Relaxed structures: Mg2GeSiO6

Shear strain was applied to Mg2GeSiO6 between [100] and [010]. The strain is the decrease of the right angle between them, in hundredths of a radian. Indices refer to the conventional cell of the ordered crystal (Cc). Only the atoms relaxed in the strained cells.

Mg2GeSiO6 (Cc), relaxed in PBEsol (Quantum ESPRESSO):
{"group": "Cc", "cell": {"a": 10.308, "b": 8.856, "c": 5.41, "beta": 112.58}, "sites": [["Ge", "4a", 0.2905, 0.0936, 0.7962], ["Mg", "4a", 0.4971, 0.2406, 0.2507], ["Mg", "4a", 0.4986, 0.4026, 0.7381], ["O", "4a", 0.1079, 0.0891, 0.6535], ["O", "4a", 0.1215, 0.2543, 0.1495], ["O", "4a", 0.1553, 0.4754, 0.8876], ["O", "4a", 0.3588, 0.0477, 0.1471], ["O", "4a", 0.3801, 0.4047, 0.3327], ["O", "4a", 0.3811, 0.2596, 0.8426], ["Si", "4a", 0.209, 0.4102, 0.2019]]}

Mg2GeSiO6 (Cc), +1.5% shear strain between [100] and [010], relaxed in PBEsol (Quantum ESPRESSO):
20
Lattice="-5.1871 -4.4666 -0.0003 -5.1208 4.3892 -0.0003 2.0772 0.0156 -4.9953" pbc="T T T"
O -2.157 -2.178 -4.258
O -4.838 0.381 -4.259
O -7.447 -0.841 -4.229
Si -1.35 -0.804 -3.992
Mg -3.602 -3.59 -3.807
Mg -3.596 2.095 -3.74
Ge -5.858 -0.869 -3.523
O -5.041 -2.35 -3.292
O 0.138 -0.856 -3.33
O -2.286 0.212 -3.059
O -5.874 -0.47 -1.768
O -8.465 0.73 -1.733
O -3.15 2.167 -1.742
Si -2.373 0.779 -1.483
Mg -4.607 3.53 -1.308
Mg -4.699 -2.175 -1.25
Ge -6.883 0.781 -1.013
O -0.876 0.826 -0.838
O -6.027 2.242 -0.779
O -3.316 -0.228 -0.558

Mg2GeSiO6 (Cc), +3% shear strain between [100] and [010], relaxed in PBEsol (Quantum ESPRESSO):
20
Lattice="-5.2203 -4.5053 -0.0003 -5.0877 4.3505 -0.0003 2.0772 0.0312 -4.9953" pbc="T T T"
O -2.179 -2.18 -4.27
O -4.836 0.336 -4.26
O -7.455 -0.895 -4.229
Si -1.359 -0.812 -3.995
Mg -3.618 -3.613 -3.808
Mg -3.565 2.062 -3.736
Ge -5.864 -0.911 -3.531
O -5.07 -2.403 -3.3
O 0.124 -0.871 -3.325
O -2.291 0.202 -3.056
O -5.869 -0.514 -1.774
O -8.454 0.672 -1.736
O -3.125 2.16 -1.734
Si -2.367 0.764 -1.475
Mg -4.731 -2.221 -1.255
Mg -4.59 3.492 -1.307
Ge -6.875 0.733 -1.009
O -0.865 0.81 -0.84
O -6.004 2.186 -0.77
O -3.314 -0.235 -0.551

Mg2GeSiO6 (Cc), +4.5% shear strain between [100] and [010], relaxed in PBEsol (Quantum ESPRESSO):
20
Lattice="-5.2535 -4.5441 -0.0003 -5.0545 4.3118 -0.0003 2.0772 0.0468 -4.9953" pbc="T T T"
O -2.201 -2.183 -4.282
O -4.832 0.288 -4.263
O -7.464 -0.948 -4.23
Si -1.369 -0.822 -3.997
Mg -3.63 -3.632 -3.809
Mg -3.535 2.031 -3.733
Ge -5.869 -0.954 -3.541
O -5.103 -2.459 -3.308
O 0.107 -0.889 -3.317
O -2.299 0.19 -3.049
O -5.862 -0.557 -1.784
O -8.44 0.616 -1.741
O -3.097 2.154 -1.726
Si -2.36 0.749 -1.465
Mg -4.765 -2.267 -1.261
Mg -4.574 3.453 -1.306
Ge -6.865 0.685 -1.006
O -0.854 0.795 -0.84
O -5.982 2.131 -0.761
O -3.313 -0.237 -0.54
